Computed properties of Zr6Ru5Pd (Immm)

The starting structure is a calculated one from the Alexandria database (agm006132433).

Our DFT code relaxed the cell in r2SCAN, with our DFT code's soft PAW datasets, plane waves to 500 eV, Gaussian smearing of 0.1 eV. That geometry also served for the hybrid HSE06 (our DFT code). A copy was also relaxed with PBEsol (our DFT code).

Computing times, on virtual CPUs of a shared AMD EPYC server
Method | k-points | One run
r2SCAN (our DFT code) | 7×7×7 | 2.5 min on 1 CPU
r2SCAN (VASP) | 7×7×7 | not given
PBEsol (our DFT code) | 7×7×7 | 97 s on 1 CPU
r2SCAN+rVV10 (our DFT code) | 7×7×7 | 74 s on 4 CPUs
HSE06 (our DFT code) | 7×7×7 | 63 s on 16 CPUs
HISS (our DFT code) | 7×7×7 | 63 s on 16 CPUs
PBEsol+DMFT (w2dynamics) | 8×8×8 | not given
One run is the wall time to compute the 12-atom cell from scratch, at fixed geometry with those k-points, plus any analysis of its bands, orbitals and charges, which differs between methods. DMFT's k-points and times are for primitive cells, which can have fewer atoms, and one run covers its bands and all the iterations of its loop.

HSE06 tends to make a metal's bands too wide and its moments too large, so a GGA is often nearer to measurement. The density of states is a broadened average over interpolated bands, and can be 20% or more from the value at the Fermi level itself.

data_Zr6Ru5Pd
_symmetry_space_group_name_H-M 'Immm'
_symmetry_Int_Tables_number 71
_cell_length_a 4.633
_cell_length_b 6.53
_cell_length_c 13.887
_cell_angle_alpha 90
_cell_angle_beta 90
_cell_angle_gamma 90
loop_
_atom_site_label
_atom_site_fract_x
_atom_site_fract_y
_atom_site_fract_z
Zr1 0 0.2456 0
Zr2 0 0.2517 0.3315
Ru1 0.5 0 0
Ru2 0 0 0.1663
Ru3 0 0.5 0.1671
Pd1 0 0 0.5

Property | Method and value
Formation energy (eV/atom) | r2SCAN gives −0.683, PBEsol gives −0.614
Volume per atom (Å³) | r2SCAN gives 17.50, PBEsol gives 17.06
Bulk modulus (GPa) | PBEsol gives 190
Density of states within 0.4 eV of E_F (states/eV per atom) | r2SCAN gives 0.54, HSE06 gives 0.45, PBEsol gives 0.58
Shear modulus (GPa) | PBEsol gives 62
Debye temperature from elasticity (K) | PBEsol gives 333

It has no band gap in r2SCAN, and the states at the Fermi level are mainly Zr d and Ru d. It has none in HSE06 or HISS either. The machine-learned potential PET-MAD-S 1.6 disagrees on the shear modulus, giving 42 GPa. Dynamical mean-field theory (PBEsol+DMFT in w2dynamics; U = 5.1 eV and J = 0.7 eV on Pd d; U = 4.7 eV and J = 0.62 eV on Ru d) describes the paramagnet at 600 K. Such results depend on U and J. The paramagnet is a Fermi liquid. It has a mass enhancement of 1.1 and no large unscreened d moment.

At 0 K, PBEsol finds no imaginary vibration at the zone centre.